Relaxed structures: YLiH2F2

In YLiH2F2, every Y atom was replaced by Sc, In, La or Lu. Each began in the structure of YLiH2F2, and the atoms and the lattice relaxed within its symmetry.

YLiH2F2 (R3m), unstable to distortion according to a learned potential, relaxed in PBE+D3(BJ) (VASP):
{"group": "R3m", "cell": {"a": 3.791, "c": 17.696}, "sites": [["F", "3a", 0, 0, 0.242], ["F", "3a", 0, 0, 0.7541], ["H", "3a", 0, 0, 0.512], ["H", "3a", 0, 0, 0.9958], ["Li", "3a", 0, 0, 0.3717], ["Y", "3a", 0, 0, 0.8745]]}

InLiH2F2 (R3m), held on the lattice of YLiH2F2, relaxed in PBE+D3(BJ) (VASP):
{"group": "R3m", "cell": {"a": 3.791, "c": 17.696}, "sites": [["F", "3a", 0, 0, 0.2357], ["F", "3a", 0, 0, 0.7546], ["H", "3a", 0, 0, 0.5078], ["H", "3a", 0, 0, 0.9796], ["In", "3a", 0, 0, 0.8784], ["Li", "3a", 0, 0, 0.394]]}
